Relaxed structures: BiSbAs2

One point defect at a time was put into BiSbAs2: As vacancy (next to 2 Bi and 4 Sb); Bi-on-Sb antisite; Sb-on-Bi antisite. The perfect cell has 32 atoms. Its lattice was held, and the atoms relaxed.

A neutral As vacancy (next to 2 Bi and 4 Sb) in BiSbAs2 (Pm), 32-atom cell, relaxed in r2SCAN:
31
Lattice="-0.5727 8.2446 6.0619 -0.5727 -8.2446 6.0619 8.3612 0 5.9343" pbc="T T T"
Bi 0.039 0 0.035
Bi 4.275 0 5.054
Bi 3.914 -4.093 6.03
Bi -0.54 -4.021 6.03
Bi -0.54 4.021 6.03
Bi 3.914 4.093 6.03
Bi -0.558 0 6.093
As 5.836 -2.03 6.216
As 5.836 2.03 6.216
As 1.31 -6.116 6.363
As 1.378 -2 6.373
As 1.378 2 6.373
As 1.31 6.116 6.363
Sb 5.902 -2.006 8.923
Sb 5.902 2.006 8.923
Sb 1.283 -6.025 9.032
Sb 1.283 6.025 9.032
As 7.838 -3.928 9.145
Sb 1.415 -2.014 9.059
Sb 1.415 2.014 9.059
As 7.838 3.928 9.145
As 7.659 0 9.184
As 3.129 -4.085 9.267
As 3.222 0 9.299
As 3.129 4.085 9.267
Bi 3.264 0 12.092
As 5.188 -2.049 12.382
As 5.188 2.049 12.382
Sb 5.306 -1.999 15.071
Sb 5.306 1.999 15.071
As 7.112 0 15.257

A neutral As vacancy (next to 2 Bi and 4 Sb) in BiSbAs2 (Pm), 32-atom cell, relaxed in PBEsol:
31
Lattice="-0.39 8.2319 5.9378 -0.39 -8.2319 5.9378 8.178 0 6.0475" pbc="T T T"
Bi 4.055 0 5.092
Bi 3.878 -4.103 6.034
Bi 3.878 4.103 6.034
Bi 8.167 0 6.1
As 1.483 -6.121 6.247
As 1.551 -1.997 6.243
As 5.761 -1.996 6.241
As 1.551 1.997 6.243
As 5.761 1.996 6.241
As 1.483 6.121 6.247
Sb 1.493 -6.067 8.936
Sb 1.565 -2.03 8.944
Sb 1.565 2.03 8.944
Sb 1.493 6.067 8.936
Sb 5.845 -6.214 9.026
Sb 5.83 -2.006 8.969
Sb 5.83 2.006 8.969
Sb 5.845 6.214 9.026
As 3.341 -4.089 9.15
As 7.756 -3.974 9.187
As 3.387 0 9.19
As 7.64 0 9.205
As 7.756 3.974 9.187
As 3.341 4.089 9.15
Bi 7.761 -4.036 12.006
Bi 3.402 0 11.978
Bi 7.763 0 12.032
Bi 7.761 4.036 12.006
As 5.368 -2.043 12.25
As 5.368 2.043 12.25
As 7.287 0 15.149

A neutral Bi-on-Sb antisite in BiSbAs2 (Pm), 32-atom cell, relaxed in r2SCAN:
32
Lattice="-0.5727 8.2446 6.0619 -0.5727 -8.2446 6.0619 8.3612 0 5.9343" pbc="T T T"
As 3.831 -0.062 3.166
Bi -0.544 -4.122 6.036
Bi 3.93 -0.01 5.984
Bi -0.553 -0.003 6.056
Bi -0.553 4.125 6.056
As 1.337 -6.183 6.232
As 5.812 2.061 6.246
As 1.345 -2.057 6.306
As 5.81 -2.07 6.25
As 1.331 2.061 6.31
As 1.345 6.179 6.306
Sb 5.896 -2.068 8.947
Sb 5.889 2.061 8.948
Bi 1.41 -6.183 9.028
Sb 1.452 -2.045 9.009
Sb 1.437 2.061 9.017
Sb 1.452 6.167 9.009
As 3.259 -4.06 9.228
As 7.672 -4.123 9.151
As 3.22 0.014 9.226
As 7.669 0.007 9.165
As 3.22 4.108 9.226
As 7.669 4.115 9.165
Bi 3.357 -4.112 12.046
Bi -1.117 0 12.098
Bi 3.342 0.004 12.054
Bi 3.342 4.118 12.054
As 5.237 -2.052 12.312
As 5.231 2.061 12.312
Sb 5.324 -2.054 15.009
Sb 5.321 2.061 15.01
As 7.1 0.001 15.213

A neutral Bi-on-Sb antisite in BiSbAs2 (Pm), 32-atom cell, relaxed in PBEsol:
32
Lattice="-0.39 8.2319 5.9378 -0.39 -8.2319 5.9378 8.178 0 6.0475" pbc="T T T"
Bi 1.943 2.058 2.993
As 3.808 -0.061 3.189
Bi 3.869 -4.12 6.009
Bi 3.878 -0.006 6.006
Bi 3.878 4.122 6.006
As 1.49 -6.174 6.117
Bi 8.155 -0.002 6.051
As 1.498 -2.056 6.195
As 1.491 2.058 6.206
As 1.498 6.172 6.195
As 5.781 -2.065 6.253
As 5.782 2.058 6.25
Sb 1.581 -2.044 8.919
Sb 1.57 2.058 8.933
Sb 1.581 6.16 8.919
Sb 5.845 -2.069 8.973
Sb 5.847 2.058 8.973
As 3.418 -4.055 9.127
As 3.378 0.011 9.123
As 3.378 4.105 9.123
As 7.653 -4.118 9.169
As 7.643 -0.002 9.177
As 7.643 4.118 9.177
Bi 3.479 0.004 11.947
Bi 7.765 -4.113 11.989
Bi 7.763 -0.002 12
Bi 7.763 4.118 12
As 5.391 -2.051 12.19
As 5.388 2.058 12.191
Sb 5.455 -2.047 14.911
Sb 5.461 2.058 14.911
As 7.263 0.002 15.106

A neutral Sb-on-Bi antisite in BiSbAs2 (Pm), 32-atom cell, relaxed in r2SCAN:
32
Lattice="-0.5727 8.2446 6.0619 -0.5727 -8.2446 6.0619 8.3612 0 5.9343" pbc="T T T"
As 3.807 0 3.152
Bi 3.922 0 5.974
Bi -0.538 -4.129 6.052
Bi -0.537 0 6.05
Bi -0.538 4.129 6.052
As 5.81 -2.072 6.238
As 5.81 2.072 6.238
As 1.352 -6.183 6.295
As 1.351 -2.058 6.327
As 1.351 2.058 6.327
As 1.352 6.183 6.295
Sb 5.911 -2.064 8.938
Sb 5.911 2.064 8.938
Sb 1.448 -6.188 8.998
Sb 1.438 -2.062 9.033
Sb 1.438 2.062 9.033
Sb 1.448 6.188 8.998
As 7.675 -4.137 9.148
As 7.675 4.137 9.148
As 3.215 -4.12 9.224
As 7.69 0 9.153
As 3.215 4.12 9.224
As 3.226 0 9.295
Bi 3.337 -4.114 12.047
Sb 3.375 0 12.033
Bi 3.337 4.114 12.047
Bi -1.111 0 12.109
As 5.188 -2.006 12.294
As 5.188 2.006 12.294
Sb 5.315 -2.047 15.004
Sb 5.315 2.047 15.004
As 7.1 0 15.216

A neutral Sb-on-Bi antisite in BiSbAs2 (Pm), 32-atom cell, relaxed in PBEsol:
32
Lattice="-0.39 8.2319 5.9378 -0.39 -8.2319 5.9378 8.178 0 6.0475" pbc="T T T"
As 3.776 0 3.164
Bi 3.868 -4.122 6.004
Bi 3.872 0 5.99
Bi 3.868 4.122 6.004
Bi 8.161 0 6.057
As 1.512 -6.184 6.186
As 1.502 -2.056 6.209
As 5.779 -2.064 6.247
As 1.502 2.056 6.209
As 5.779 2.064 6.247
As 1.512 6.184 6.186
Sb 1.579 -6.178 8.909
Sb 1.575 -2.057 8.935
Sb 1.575 2.057 8.935
Sb 1.579 6.178 8.909
Sb 5.859 -2.06 8.97
Sb 5.859 2.06 8.97
As 3.375 -4.115 9.12
As 3.375 4.115 9.12
As 7.653 -4.126 9.169
As 3.385 0 9.189
As 7.662 0 9.171
As 7.653 4.126 9.169
Sb 3.499 0 11.936
Bi 7.778 -4.126 11.999
Bi 7.773 0 11.997
Bi 7.778 4.126 11.999
As 5.344 -2.005 12.175
As 5.344 2.005 12.175
Sb 5.455 -2.048 14.906
Sb 5.455 2.048 14.906
As 7.265 0 15.109
